Relaxed structures: ZnNi2O4

In ZnNi2O4, the spins of the Ni atoms were started parallel, alternating in sign from one plane of Ni to the next, or absent. Indices refer to the conventional cell of the ordered crystal (Fd-3m). The atoms, the lattice and the sizes of the moments relaxed in each state.

ZnNi2O4 (Fd-3m), spins ferromagnetic, unstable to distortion according to a learned potential, relaxed in PBEsol (VASP):
{"group": "Fd-3m", "origin": 2, "cell": {"a": 8.159}, "sites": [["Ni", "16c", 0, 0, 0], ["O", "32e", 0.0135, 0.0135, 0.2365], ["Zn", "8b", 0.125, 0.125, 0.625]]}

ZnNi2O4 (started in Fd-3m), spins alternating (001) planes, relaxed in PBEsol (VASP):
{"group": "Imma", "cell": {"a": 5.822, "b": 5.822, "c": 8.014}, "sites": [["Ni", "4b", 0, 0, 0.5], ["Ni", "4c", 0.25, 0.25, 0.25], ["O", "8h", 0, 0.0285, 0.262], ["O", "8i", 0.2215, 0.25, 0.4881], ["Zn", "4e", 0, 0.25, 0.875]]}

ZnNi2O4 (Fd-3m), no spin, relaxed in PBEsol (VASP):
{"group": "Fd-3m", "origin": 2, "cell": {"a": 8.156}, "sites": [["Ni", "16c", 0, 0, 0], ["O", "32e", 0.0138, 0.0138, 0.2362], ["Zn", "8b", 0.125, 0.125, 0.625]]}
